Tetragonal CaGe4S5 from first principles

CaGe4S5 was modelled from PbSn4S5 (I4/mmm; itself made from PbSn4Te5 by substitution) by replacing Sn by Ge, then replacing Pb by Ca.

The geometry is from PBEsol (VASP, 500 eV cutoff) under symmetry constraints. Values from the machine-learned potential PET-OMat-S follow a separate relaxation.

Computing times, on virtual CPUs of a shared server
Method | k-points | One run
PBEsol (VASP) | 8×8×8 | 4.8 min on 2 CPUs
PET-OMat-S | n/a | under 1 s on 1 CPU
One run is the wall time to compute the 10-atom cell from scratch, at fixed geometry with those k-points, plus any analysis of its bands, orbitals and charges, which differs between methods.

A machine-learned potential finds that this structure, once disturbed, distorts and gains at least 35 meV per atom. The formation energy's elemental references include the S8 molecule.

The crystal is tetragonal, I4/mmm (No. 139), with a = 3.824 Å, c = 27.184 Å. Its sites are S 4e (0, 0, 0.1039), 2b (0, 0, 1/2), 4e (0, 0, 0.3008); Ge 4e (0, 0, 0.3968), 4e (0, 0, 0.1998); Ca 2a (0, 0, 0). Ca has 6 S at 2.70 to 2.82 Å; Ge has 6 S at 2.61 to 2.80 Å.

Property | Method and value
Band gap (eV) | PBEsol gives 0.13
Formation energy (eV/atom) | PBEsol gives −0.640, PET-OMat-S gives −0.583
Volume per atom (Å³) | PBEsol gives 19.87, PET-OMat-S gives 21.06

The PBEsol gap is so narrow that the bands may be crossed or inverted. Local-orbital vdW-DF-C09 in the program SIESTA disagrees on the formation energy, giving −0.931 eV/atom.

At 0 K, PET-OMat-S finds it unstable, with imaginary vibration at the zone centre (down to 127i cm⁻¹).